Relaxed structures: Ni4Si3Ge

The amount of Zn in Ni4Si3Ge was varied, by putting it in place of one Si atom (next to 2 Ge and 6 Ni) in cells of 32 and 16 atoms. In each cell the atoms and the lattice relaxed.

Ni4Si3Ge (Pm), relaxed in PBEsol (VASP):
{"group": "Pm", "cell": {"a": 5.181, "b": 3.358, "c": 5.585, "beta": 90.07}, "sites": [["Ge", "1a", 0.8179, 0, 0.4122], ["Ni", "1a", 0.4877, 0, 0.6933], ["Ni", "1a", 0.9935, 0, 0.8152], ["Ni", "1b", 0.0154, 0.5, 0.1807], ["Ni", "1b", 0.4997, 0.5, 0.3092], ["Si", "1a", 0.3201, 0, 0.0833], ["Si", "1b", 0.1842, 0.5, 0.5896], ["Si", "1b", 0.6816, 0.5, 0.9165]]}

Zn substituting for Si (next to 2 Ge and 6 Ni) in Ni4Si3Ge (Pm), 8.33% Zn, relaxed in PBEsol (VASP):
32
Lattice="-5.2111 0 5.657 5.2312 0 5.6759 -5.2212 6.5956 -0.0094" pbc="T T T"
Ni -5.319 5.676 0.988
Ni -2.679 2.495 1.725
Zn 0.982 0.824 2.304
Si -4.258 4.156 2.355
Ge -0.934 2.436 3.278
Ge -6.155 5.809 3.269
Ni -2.623 0.824 3.942
Ni -2.606 4.113 3.91
Ni 2.674 0.824 3.99
Ni 0.087 4.094 4.618
Ni -5.134 4.151 4.608
Ni 0.037 0.824 4.707
Si -3.56 2.483 5.239
Si 1.669 2.454 5.205
Si -8.781 5.761 5.229
Si -3.552 5.791 5.196
Si -6.881 4.134 6.061
Si -1.66 4.111 6.07
Si -1.664 0.824 6.184
Si 3.603 0.824 6.156
Ni -0.001 2.498 6.733
Ni -5.309 2.568 6.655
Ni -5.222 5.746 6.723
Ni -2.61 2.542 7.386
Ni -7.831 5.703 7.377
Ni -2.669 5.75 7.392
Si 0.998 0.824 8.011
Si -4.247 4.089 8.021
Ge -0.931 2.477 8.98
Ge -6.152 5.767 8.971
Ni -2.596 4.132 9.576
Ni 0.106 0.824 10.315

Zn substituting for Si (next to 2 Ge and 6 Ni) in Ni4Si3Ge (Pm), 16.7% Zn, relaxed in PBEsol (VASP):
16
Lattice="-5.3167 -3.1798 -0.0104 5.3167 -3.1798 0.0104 0.0112 3.1798 5.7874" pbc="T T T"
Si 3.74 -2.385 0.419
Si -1.789 -2.385 0.459
Ni -0.077 -3.826 1.043
Ni -0.077 -0.944 1.043
Ni -2.672 -0.665 1.742
Ni 2.645 -0.924 1.753
Zn -4.288 -2.385 2.368
Si 0.993 -2.385 2.48
Ge -0.952 -0.773 3.311
Ge 4.365 -0.817 3.322
Ni -2.579 -2.385 4.053
Ni 2.633 -2.385 4.059
Ni 0.118 -2.385 4.74
Ni 0 0.795 4.758
Si -3.643 -0.856 5.37
Si 1.674 -0.734 5.38
